Sc2MgCdAl2O8 (Pm)

Sc2MgCdAl2O8 was derived from ScCdGaO4 (R3m; itself made from InGaZnO4 by substitution) by replacing 50% of the Cd by Mg in an ordered pattern, then replacing Ga by Al.

Method
The geometry is from PBEsol (VASP, 520 eV cutoff) under symmetry constraints. Single-point runs followed with the hybrid HSE03 (VASP). Values from the machine-learned potential MACE-MPA-0 follow a separate relaxation.

Computing times, on virtual CPUs of a shared server
Method | k-points | One run
PBEsol (VASP) | 8×5×3 | 3.5 min on 4 CPUs
HSE03 (VASP) | 5×3×2 | 12 min on 12 CPUs
MACE-MPA-0 | n/a | under 1 s on 1 CPU
One run is the wall time to compute the 14-atom cell from scratch, at fixed geometry with those k-points, plus any analysis of its bands, orbitals and charges, which differs between methods.

Structure
The crystal is monoclinic (Pm). Its primitive cell in POSCAR format:
Sc2MgCdAl2O8
1.0
-1.626 -2.8162 0
-4.9166 2.8386 -0.01
1.626 -0.9388 -8.5636
O Sc Al Mg Cd
8 2 2 1 1
Direct
0 0.6997 0.1086
0.5 0.1878 0.0845
0 0.2961 0.863
0.5 0.7757 0.864
0 0.8871 0.6624
0.5 0.3856 0.643
0 0.12 0.4329
0.5 0.6674 0.4282
0 0.9867 0.9627
0.5 0.4963 0.9852
0 0.2181 0.6466
0.5 0.7156 0.6457
0 0.7811 0.3411
0.5 0.2828 0.3322

Mg has 4 O at 1.92 to 1.99 Å; Al has 5 O at 1.84 to 1.91 Å; Cd has 4 O at 2.12 to 2.17 Å.

Properties
Band gap (eV): PBEsol gives 2.90, HSE03 gives 4.33
Formation energy (eV/atom): PBEsol gives −2.924, MACE-MPA-0 gives −2.983
Volume per atom (Å³): PBEsol gives 11.30, MACE-MPA-0 gives 11.61
Bulk modulus (GPa): MACE-MPA-0 gives 157
Harmonic-mean electron mass (m_e): PBEsol gives 0.455

In PBEsol the gap is indirect; the valence edge is mainly O p.

Stability
At 0 K, MACE-MPA-0 finds no imaginary vibration in a supercell of 28 atoms.